Relaxed structures: CrN

In CrN, one Cr atom in 16 was replaced by Cd, Sb or Pb. All runs used one cell of 32 atoms, in which the atoms and the lattice relaxed.

Cd substituting for Cr in CrN (I4/mmm), 1 in 16, spin-polarized, relaxed in r2SCAN:
{"group": "I4/mmm", "cell": {"a": 8.387, "c": 8.352}, "sites": [["Cd", "2a", 0, 0, 0], ["Cr", "2b", 0, 0, 0.5], ["Cr", "4c", 0, 0.5, 0], ["Cr", "8h", 0.2492, 0.2492, 0], ["Cr", "16n", 0, 0.251, 0.2521], ["N", "4d", 0, 0.5, 0.25], ["N", "4e", 0, 0, 0.2648], ["N", "8f", 0.25, 0.25, 0.25], ["N", "8i", 0, 0.2675, 0], ["N", "8j", 0, 0.2491, 0.5]]}

Cd substituting for Cr in CrN (I4/mmm), 1 in 16, spin-polarized, relaxed in PBEsol:
{"group": "I4/mmm", "cell": {"a": 8.251, "c": 8.21}, "sites": [["Cd", "2a", 0, 0, 0], ["Cr", "2b", 0, 0, 0.5], ["Cr", "4c", 0, 0.5, 0], ["Cr", "8h", 0.2497, 0.2497, 0], ["Cr", "16n", 0, 0.2519, 0.2532], ["N", "4d", 0, 0.5, 0.25], ["N", "4e", 0, 0, 0.2655], ["N", "8f", 0.25, 0.25, 0.25], ["N", "8i", 0, 0.2681, 0], ["N", "8j", 0, 0.2492, 0.5]]}

Sb substituting for Cr in CrN (I4/mmm), 1 in 16, spin-polarized, relaxed in r2SCAN:
{"group": "I4/mmm", "cell": {"a": 8.401, "c": 8.355}, "sites": [["Cr", "2b", 0, 0, 0.5], ["Cr", "4c", 0, 0.5, 0], ["Cr", "8h", 0.2465, 0.2465, 0.5], ["Cr", "16n", 0, 0.2543, 0.2556], ["N", "4d", 0, 0.5, 0.25], ["N", "4e", 0, 0, 0.2499], ["N", "8f", 0.25, 0.25, 0.25], ["N", "8i", 0, 0.2507, 0], ["N", "8j", 0, 0.2495, 0.5], ["Sb", "2a", 0, 0, 0]]}

Sb substituting for Cr in CrN (I4/mmm), 1 in 16, spin-polarized, relaxed in PBEsol:
{"group": "I4/mmm", "cell": {"a": 8.26, "c": 8.228}, "sites": [["Cr", "2b", 0, 0, 0.5], ["Cr", "4c", 0, 0.5, 0], ["Cr", "8h", 0.2437, 0.2437, 0.5], ["Cr", "16n", 0, 0.2563, 0.259], ["N", "4d", 0, 0.5, 0.25], ["N", "4e", 0, 0, 0.2527], ["N", "8f", 0.25, 0.25, 0.25], ["N", "8i", 0, 0.2526, 0], ["N", "8j", 0, 0.2494, 0.5], ["Sb", "2a", 0, 0, 0]]}

Pb substituting for Cr in CrN (I4/mmm), 1 in 16, spin-polarized, relaxed in r2SCAN:
{"group": "I4/mmm", "cell": {"a": 8.439, "c": 8.395}, "sites": [["Cr", "2b", 0, 0, 0.5], ["Cr", "4c", 0, 0.5, 0], ["Cr", "8h", 0.247, 0.247, 0.5], ["Cr", "16n", 0, 0.254, 0.2555], ["N", "4d", 0, 0.5, 0.25], ["N", "4e", 0, 0, 0.2611], ["N", "8f", 0.25, 0.25, 0.25], ["N", "8i", 0, 0.2629, 0], ["N", "8j", 0, 0.2492, 0.5], ["Pb", "2a", 0, 0, 0]]}

Pb substituting for Cr in CrN (I4/mmm), 1 in 16, spin-polarized, relaxed in PBEsol:
{"group": "I4/mmm", "cell": {"a": 8.307, "c": 8.261}, "sites": [["Cr", "2b", 0, 0, 0.5], ["Cr", "4c", 0, 0.5, 0], ["Cr", "8h", 0.2452, 0.2452, 0.5], ["Cr", "16n", 0, 0.256, 0.2587], ["N", "4d", 0, 0.5, 0.25], ["N", "4e", 0, 0, 0.2639], ["N", "8f", 0.25, 0.25, 0.25], ["N", "8i", 0, 0.2653, 0], ["N", "8j", 0, 0.2486, 0.5], ["Pb", "2a", 0, 0, 0]]}
